Relaxed structures: ScTaSb2Cl2

In ScTaSb2Cl2 at 4 GPa, every Sb atom was replaced by P or Bi. Each began in the structure of ScTaSb2Cl2, and the atoms and the lattice relaxed at 4 GPa within its symmetry.

ScTaP2Cl2 (P2/m), at 4 GPa, relaxed in PBE+D3(BJ):
{"group": "P2/m", "cell": {"a": 6.055, "b": 3.278, "c": 6.146, "beta": 117.9}, "sites": [["Cl", "2m", 0.2051, 0, 0.7261], ["P", "2n", 0.3421, 0.5, 0.3069], ["Sc", "1a", 0, 0, 0], ["Ta", "1e", 0.5, 0.5, 0]]}

ScTaBi2Cl2 (P2/m), at 4 GPa, relaxed in PBE+D3(BJ):
{"group": "P2/m", "cell": {"a": 6.181, "b": 3.157, "c": 6.805, "beta": 92.93}, "sites": [["Bi", "2n", 0.2157, 0.5, 0.3325], ["Cl", "2m", 0.3025, 0, 0.7735], ["Sc", "1a", 0, 0, 0], ["Ta", "1e", 0.5, 0.5, 0]]}
